Relaxed structures: ZrTa2C3

In ZrTa2C3, every C atom was replaced by B, Si or Ge. Each began in the structure of ZrTa2C3, and the atoms and the lattice relaxed within its symmetry.

ZrTa2B3 (P-3m1), held on the lattice of ZrTa2C3, relaxed in PBEsol (GPAW):
{"group": "P-3m1", "cell": {"a": 3.188, "c": 7.825}, "sites": [["B", "1a", 0, 0, 0], ["B", "2d", "1/3", "2/3", 0.6778], ["Ta", "2d", "1/3", "2/3", 0.162], ["Zr", "1b", 0, 0, 0.5]]}
